Relaxed structures: NbVC

In NbVC, one C atom in 12 (next to 6 V) was replaced by P, S or Ge. All runs used one cell of 36 atoms, in which the atoms and the lattice relaxed.

NbVC (P3m1), relaxed in r2SCAN:
{"group": "P3m1", "cell": {"a": 3.025, "c": 14.219}, "sites": [["C", "1a", 0, 0, 0.3265], ["C", "1a", 0, 0, 0.686], ["C", "1a", 0, 0, 0.9934], ["Nb", "1b", "1/3", "2/3", 0.2363], ["Nb", "1b", "1/3", "2/3", 0.5931], ["Nb", "1c", "2/3", "1/3", 0.4167], ["V", "1b", "1/3", "2/3", 0.917], ["V", "1c", "2/3", "1/3", 0.0701], ["V", "1c", "2/3", "1/3", 0.761]]}

NbVC (P3m1), relaxed in PBEsol:
{"group": "P3m1", "cell": {"a": 3.005, "c": 14.121}, "sites": [["C", "1a", 0, 0, 0.0066], ["C", "1a", 0, 0, 0.3142], ["C", "1a", 0, 0, 0.6735], ["Nb", "1b", "1/3", "2/3", 0.4066], ["Nb", "1b", "1/3", "2/3", 0.7636], ["Nb", "1c", "2/3", "1/3", 0.5834], ["V", "1b", "1/3", "2/3", 0.0828], ["V", "1c", "2/3", "1/3", 0.2391], ["V", "1c", "2/3", "1/3", 0.9302]]}

NbVC (P3m1), relaxed in r2SCAN+SOC:
{"group": "P3m1", "cell": {"a": 3.025, "c": 14.223}, "sites": [["C", "1a", 0, 0, 0.0065], ["C", "1a", 0, 0, 0.3141], ["C", "1a", 0, 0, 0.6735], ["Nb", "1b", "1/3", "2/3", 0.407], ["Nb", "1b", "1/3", "2/3", 0.7637], ["Nb", "1c", "2/3", "1/3", 0.5833], ["V", "1b", "1/3", "2/3", 0.0829], ["V", "1c", "2/3", "1/3", 0.2391], ["V", "1c", "2/3", "1/3", 0.9299]]}

NbVC (P3m1), relaxed in HSE06:
{"group": "P3m1", "cell": {"a": 3.004, "c": 14.128}, "sites": [["C", "1a", 0, 0, 0.3261], ["C", "1a", 0, 0, 0.6868], ["C", "1a", 0, 0, 0.9934], ["Nb", "1b", "1/3", "2/3", 0.236], ["Nb", "1b", "1/3", "2/3", 0.5932], ["Nb", "1c", "2/3", "1/3", 0.4162], ["V", "1b", "1/3", "2/3", 0.917], ["V", "1c", "2/3", "1/3", 0.0697], ["V", "1c", "2/3", "1/3", 0.7614]]}

P substituting for C (next to 6 V) in NbVC (P3m1), 1 in 12, relaxed in r2SCAN:
{"group": "P3m1", "cell": {"a": 6.111, "c": 14.229}, "sites": [["C", "1a", 0, 0, 0.3151], ["C", "1a", 0, 0, 0.6724], ["C", "3d", 0.0001, 0.5, 0.0067], ["C", "3d", 0.0009, 0.5004, 0.6718], ["C", "3d", 0.5007, 0.0014, 0.3161], ["Nb", "1b", "1/3", "2/3", 0.5826], ["Nb", "1c", "2/3", "1/3", 0.4074], ["Nb", "1c", "2/3", "1/3", 0.7608], ["Nb", "3d", 0.1667, 0.3334, 0.407], ["Nb", "3d", 0.1668, 0.3335, 0.7615], ["Nb", "3d", 0.3331, 0.1665, 0.5826], ["P", "1a", 0, 0, 0.0067], ["V", "1b", "1/3", "2/3", 0.2401], ["V", "1b", "1/3", "2/3", 0.929], ["V", "1c", "2/3", "1/3", 0.0843], ["V", "3d", 0.1789, 0.3578, 0.0884], ["V", "3d", 0.3341, 0.1671, 0.2415], ["V", "3d", 0.3572, 0.1786, 0.925]]}

P substituting for C (next to 6 V) in NbVC (P3m1), 1 in 12, relaxed in PBEsol:
{"group": "P3m1", "cell": {"a": 6.07, "c": 14.132}, "sites": [["C", "1a", 0, 0, 0.3152], ["C", "1a", 0, 0, 0.6724], ["C", "3d", 0.0001, 0.5, 0.0067], ["C", "3d", 0.001, 0.5005, 0.6717], ["C", "3d", 0.5007, 0.0013, 0.3161], ["Nb", "1b", "1/3", "2/3", 0.5827], ["Nb", "1c", "2/3", "1/3", 0.407], ["Nb", "1c", "2/3", "1/3", 0.7605], ["Nb", "3d", 0.1667, 0.3333, 0.4067], ["Nb", "3d", 0.1668, 0.3335, 0.7614], ["Nb", "3d", 0.333, 0.1665, 0.5827], ["P", "1a", 0, 0, 0.0069], ["V", "1b", "1/3", "2/3", 0.2406], ["V", "1b", "1/3", "2/3", 0.9296], ["V", "1c", "2/3", "1/3", 0.0839], ["V", "3d", 0.1794, 0.3589, 0.0883], ["V", "3d", 0.3341, 0.167, 0.2416], ["V", "3d", 0.3582, 0.1791, 0.9252]]}

P substituting for C (next to 6 V) in NbVC (P3m1), 1 in 12, relaxed in r2SCAN+SOC:
{"group": "P3m1", "cell": {"a": 6.111, "c": 14.23}, "sites": [["C", "1a", 0, 0, 0.3151], ["C", "1a", 0, 0, 0.6725], ["C", "3d", 0.0001, 0.5, 0.0067], ["C", "3d", 0.0009, 0.5004, 0.6718], ["C", "3d", 0.5007, 0.0014, 0.3161], ["Nb", "1b", "1/3", "2/3", 0.5826], ["Nb", "1c", "2/3", "1/3", 0.4074], ["Nb", "1c", "2/3", "1/3", 0.7608], ["Nb", "3d", 0.1667, 0.3334, 0.407], ["Nb", "3d", 0.1668, 0.3335, 0.7615], ["Nb", "3d", 0.3331, 0.1665, 0.5826], ["P", "1a", 0, 0, 0.0068], ["V", "1b", "1/3", "2/3", 0.2401], ["V", "1b", "1/3", "2/3", 0.929], ["V", "1c", "2/3", "1/3", 0.0842], ["V", "3d", 0.179, 0.3579, 0.0884], ["V", "3d", 0.3341, 0.167, 0.2416], ["V", "3d", 0.3572, 0.1786, 0.9249]]}

P substituting for C (next to 6 V) in NbVC (P3m1), 1 in 12, relaxed in HSE06:
{"group": "P3m1", "cell": {"a": 6.068, "c": 14.128}, "sites": [["C", "1a", 0, 0, 0.3143], ["C", "1a", 0, 0, 0.6727], ["C", "3d", 0.0001, 0.5001, 0.0069], ["C", "3d", 0.0009, 0.5005, 0.672], ["C", "3d", 0.5009, 0.0018, 0.3153], ["Nb", "1b", "1/3", "2/3", 0.5828], ["Nb", "1c", "2/3", "1/3", 0.4074], ["Nb", "1c", "2/3", "1/3", 0.7612], ["Nb", "3d", 0.1667, 0.3334, 0.7618], ["Nb", "3d", 0.1667, 0.3335, 0.4069], ["Nb", "3d", 0.3331, 0.1666, 0.5828], ["P", "1a", 0, 0, 0.0066], ["V", "1b", "1/3", "2/3", 0.2387], ["V", "1b", "1/3", "2/3", 0.9294], ["V", "1c", "2/3", "1/3", 0.0842], ["V", "3d", 0.1784, 0.3568, 0.0896], ["V", "3d", 0.3334, 0.1667, 0.2411], ["V", "3d", 0.3564, 0.1782, 0.9245]]}

S substituting for C (next to 6 V) in NbVC (P3m1), 1 in 12, relaxed in r2SCAN:
{"group": "P3m1", "cell": {"a": 6.108, "c": 14.214}, "sites": [["C", "1a", 0, 0, 0.3149], ["C", "1a", 0, 0, 0.6726], ["C", "3d", 0.0009, 0.5004, 0.6721], ["C", "3d", 0.5, 0, 0.0067], ["C", "3d", 0.5007, 0.0015, 0.3157], ["Nb", "1b", "1/3", "2/3", 0.5827], ["Nb", "1c", "2/3", "1/3", 0.4074], ["Nb", "1c", "2/3", "1/3", 0.7618], ["Nb", "3d", 0.1667, 0.3334, 0.4068], ["Nb", "3d", 0.1668, 0.3335, 0.7617], ["Nb", "3d", 0.3332, 0.1666, 0.5828], ["S", "1a", 0, 0, 0.0068], ["V", "1b", "1/3", "2/3", 0.2392], ["V", "1b", "1/3", "2/3", 0.9292], ["V", "1c", "2/3", "1/3", 0.0842], ["V", "3d", 0.178, 0.3559, 0.0876], ["V", "3d", 0.3343, 0.1672, 0.2412], ["V", "3d", 0.3549, 0.1775, 0.9258]]}

S substituting for C (next to 6 V) in NbVC (P3m1), 1 in 12, relaxed in PBEsol:
{"group": "P3m1", "cell": {"a": 6.067, "c": 14.118}, "sites": [["C", "1a", 0, 0, 0.315], ["C", "1a", 0, 0, 0.6726], ["C", "3d", 0.0009, 0.5005, 0.6721], ["C", "3d", 0.5, 0.0001, 0.0067], ["C", "3d", 0.5006, 0.0013, 0.3158], ["Nb", "1b", "1/3", "2/3", 0.5829], ["Nb", "1c", "2/3", "1/3", 0.4069], ["Nb", "1c", "2/3", "1/3", 0.7615], ["Nb", "3d", "1/6", "1/3", 0.4065], ["Nb", "3d", 0.1667, 0.3335, 0.7616], ["Nb", "3d", 0.3331, 0.1666, 0.5829], ["S", "1a", 0, 0, 0.0068], ["V", "1b", "1/3", "2/3", 0.2399], ["V", "1b", "1/3", "2/3", 0.9295], ["V", "1c", "2/3", "1/3", 0.0841], ["V", "3d", 0.1783, 0.3566, 0.0872], ["V", "3d", 0.3342, 0.1671, 0.2413], ["V", "3d", 0.3559, 0.1779, 0.9262]]}

S substituting for C (next to 6 V) in NbVC (P3m1), 1 in 12, relaxed in r2SCAN+SOC:
{"group": "P3m1", "cell": {"a": 6.108, "c": 14.214}, "sites": [["C", "1a", 0, 0, 0.3149], ["C", "1a", 0, 0, 0.6726], ["C", "3d", 0.0009, 0.5004, 0.6721], ["C", "3d", 0.5, 0.0001, 0.0067], ["C", "3d", 0.5007, 0.0014, 0.3158], ["Nb", "1b", "1/3", "2/3", 0.5827], ["Nb", "1c", "2/3", "1/3", 0.4074], ["Nb", "1c", "2/3", "1/3", 0.7618], ["Nb", "3d", 0.1667, 0.3334, 0.4068], ["Nb", "3d", 0.1668, 0.3335, 0.7617], ["Nb", "3d", 0.3332, 0.1666, 0.5828], ["S", "1a", 0, 0, 0.0068], ["V", "1b", "1/3", "2/3", 0.2392], ["V", "1b", "1/3", "2/3", 0.9291], ["V", "1c", "2/3", "1/3", 0.0842], ["V", "3d", 0.178, 0.356, 0.0876], ["V", "3d", 0.3343, 0.1672, 0.2413], ["V", "3d", 0.3549, 0.1774, 0.9257]]}

S substituting for C (next to 6 V) in NbVC (P3m1), 1 in 12, relaxed in HSE06:
{"group": "P3m1", "cell": {"a": 6.065, "c": 14.112}, "sites": [["C", "1a", 0, 0, 0.314], ["C", "1a", 0, 0, 0.6729], ["C", "3d", 0.0001, 0.5, 0.0069], ["C", "3d", 0.001, 0.5005, 0.6724], ["C", "3d", 0.5009, 0.0019, 0.3148], ["Nb", "1b", "1/3", "2/3", 0.5831], ["Nb", "1c", "2/3", "1/3", 0.4072], ["Nb", "1c", "2/3", "1/3", 0.7622], ["Nb", "3d", 0.1667, 0.3335, 0.762], ["Nb", "3d", 0.1668, 0.3335, 0.4065], ["Nb", "3d", 0.3333, 0.1666, 0.5831], ["S", "1a", 0, 0, 0.0069], ["V", "1b", "1/3", "2/3", 0.2381], ["V", "1b", "1/3", "2/3", 0.9297], ["V", "1c", "2/3", "1/3", 0.0841], ["V", "3d", 0.1774, 0.3548, 0.0881], ["V", "3d", 0.334, 0.167, 0.2407], ["V", "3d", 0.3537, 0.1768, 0.926]]}

Ge substituting for C (next to 6 V) in NbVC (P3m1), 1 in 12, relaxed in r2SCAN:
{"group": "P3m1", "cell": {"a": 6.129, "c": 14.262}, "sites": [["C", "1a", 0, 0, 0.3158], ["C", "1a", 0, 0, 0.6718], ["C", "3d", 0.0002, 0.5001, 0.0068], ["C", "3d", 0.0013, 0.5006, 0.6708], ["C", "3d", 0.5009, 0.0018, 0.3171], ["Ge", "1a", 0, 0, 0.0069], ["Nb", "1b", "1/3", "2/3", 0.5821], ["Nb", "1c", "2/3", "1/3", 0.4075], ["Nb", "1c", "2/3", "1/3", 0.7583], ["Nb", "3d", 0.1667, 0.3333, 0.4073], ["Nb", "3d", 0.1668, 0.3336, 0.7606], ["Nb", "3d", 0.3329, 0.1664, 0.582], ["V", "1b", "1/3", "2/3", 0.2418], ["V", "1b", "1/3", "2/3", 0.9292], ["V", "1c", "2/3", "1/3", 0.0841], ["V", "3d", 0.1838, 0.3677, 0.0914], ["V", "3d", 0.3339, 0.167, 0.2425], ["V", "3d", 0.367, 0.1835, 0.9223]]}

Ge substituting for C (next to 6 V) in NbVC (P3m1), 1 in 12, relaxed in PBEsol:
{"group": "P3m1", "cell": {"a": 6.089, "c": 14.159}, "sites": [["C", "1a", 0, 0, 0.3159], ["C", "1a", 0, 0, 0.6718], ["C", "3d", 0.0001, 0.5001, 0.0068], ["C", "3d", 0.0014, 0.5007, 0.6708], ["C", "3d", 0.5009, 0.0018, 0.317], ["Ge", "1a", 0, 0, 0.0075], ["Nb", "1b", "1/3", "2/3", 0.5823], ["Nb", "1c", "2/3", "1/3", 0.4071], ["Nb", "1c", "2/3", "1/3", 0.7582], ["Nb", "3d", 0.1666, 0.3333, 0.4068], ["Nb", "3d", 0.1668, 0.3337, 0.7604], ["Nb", "3d", 0.3328, 0.1664, 0.5822], ["V", "1b", "1/3", "2/3", 0.2421], ["V", "1b", "1/3", "2/3", 0.9299], ["V", "1c", "2/3", "1/3", 0.0835], ["V", "3d", 0.185, 0.3699, 0.0915], ["V", "3d", 0.3339, 0.167, 0.2426], ["V", "3d", 0.3682, 0.1841, 0.9224]]}

Ge substituting for C (next to 6 V) in NbVC (P3m1), 1 in 12, relaxed in r2SCAN+SOC:
{"group": "P3m1", "cell": {"a": 6.129, "c": 14.264}, "sites": [["C", "1a", 0, 0, 0.3159], ["C", "1a", 0, 0, 0.6719], ["C", "3d", 0, 0.5, 0.0066], ["C", "3d", 0.0013, 0.5006, 0.6709], ["C", "3d", 0.5009, 0.0017, 0.3171], ["Ge", "1a", 0, 0, 0.0071], ["Nb", "1b", "1/3", "2/3", 0.5822], ["Nb", "1c", "2/3", "1/3", 0.4075], ["Nb", "1c", "2/3", "1/3", 0.7585], ["Nb", "3d", 0.1667, 0.3334, 0.4073], ["Nb", "3d", 0.1668, 0.3337, 0.7607], ["Nb", "3d", 0.3329, 0.1664, 0.5821], ["V", "1b", "1/3", "2/3", 0.2419], ["V", "1b", "1/3", "2/3", 0.929], ["V", "1c", "2/3", "1/3", 0.0838], ["V", "3d", 0.1841, 0.3682, 0.0913], ["V", "3d", 0.3339, 0.1669, 0.2426], ["V", "3d", 0.3665, 0.1832, 0.9221]]}

Ge substituting for C (next to 6 V) in NbVC (P3m1), 1 in 12, relaxed in HSE06:
{"group": "P3m1", "cell": {"a": 6.091, "c": 14.144}, "sites": [["C", "1a", 0, 0, 0.3151], ["C", "1a", 0, 0, 0.6721], ["C", "3d", 0.0002, 0.5001, 0.0072], ["C", "3d", 0.0012, 0.5006, 0.6711], ["C", "3d", 0.5013, 0.0026, 0.316], ["Ge", "1a", 0, 0, 0.0069], ["Nb", "1b", "1/3", "2/3", 0.5823], ["Nb", "1c", "2/3", "1/3", 0.4073], ["Nb", "1c", "2/3", "1/3", 0.7591], ["Nb", "3d", 0.1667, 0.3335, 0.7611], ["Nb", "3d", 0.1668, 0.3336, 0.4069], ["Nb", "3d", 0.3329, 0.1665, 0.5822], ["V", "1b", "1/3", "2/3", 0.2393], ["V", "1b", "1/3", "2/3", 0.9297], ["V", "1c", "2/3", "1/3", 0.084], ["V", "3d", 0.1834, 0.3667, 0.0933], ["V", "3d", 0.3324, 0.1662, 0.2419], ["V", "3d", 0.366, 0.183, 0.9217]]}
